Computed properties of Na2LiAgBe4Sb4 (C2/m)

This crystal was built from NaLiBe2As2 (P-3m1) by replacing As by Sb, then replacing 50% of the Li by Ag in an ordered pattern.

The geometry is from PBEsol (420 eV cutoff) under symmetry constraints. Single-point runs followed with the hybrid HSE06. Values from the machine-learned potential PET-OMat-S follow a separate relaxation.

Computing times, on virtual CPUs of a shared AMD EPYC server
Method | k-points | One run
PBEsol | 7×7×7 | 1.7 min on 1 CPU
r2SCAN | 7×7×7 | 75 s on 1 CPU
HSE06 | 4×4×4 | 66 s on 2 CPUs
B3LYP | 4×4×4 | 91 s on 2 CPUs
PET-OMat-S | n/a | under 1 s on 1 CPU
One run is the wall time to compute the 12-atom cell from scratch, at fixed geometry with those k-points, plus any analysis of its bands, orbitals and charges, which differs between methods.

A machine-learned potential finds that this structure, once disturbed, distorts and gains at least 17 meV per atom. Spin-orbit coupling is left out of the properties listed below, though the crystal holds Sb. A review of the runs doubts the band gap, volume per atom, bulk modulus and formation energy from r2SCAN, as this method may have relaxed the cell to another structure than the given one.

Method | Band gap (eV) | Formation energy (eV/atom) | Volume per atom (Å³) | Bulk modulus (GPa)
PBEsol | 0.37 | −0.079 | 19.92 | 40
HSE06 | 0.94 | n/a | n/a | n/a
PET-OMat-S | n/a | −0.061 | 20.65 | 37

In PBEsol the gap is indirect; the valence edge is mainly Sb p. The hybrid B3LYP in a DFT program disagrees on the band gap, giving 1.45 eV.

At 0 K, PBEsol finds it unstable, with imaginary vibration at the zone centre (down to 53i cm⁻¹).

The crystal is monoclinic (C2/m). Its primitive cell in fractional coordinates:
a, b, c = 4.13, 7.148, 9.093 Å; α, β, γ = 113.24°, 76.87°, 90°
Ag 0.25 0.75 0.5
Li 0.75 0.25 0.5
Be 0.1781 0.147 0.6438
Be 0.6742 0.664 0.6516
Be 0.8258 0.836 0.3484
Be 0.3219 0.353 0.3562
Na 0.001 0.9894 0.9979
Na 0.499 0.5106 0.0021
Sb 0.3588 0.9805 0.2824
Sb 0.8673 0.4625 0.2654
Sb 0.6327 0.0375 0.7346
Sb 0.1412 0.5195 0.7176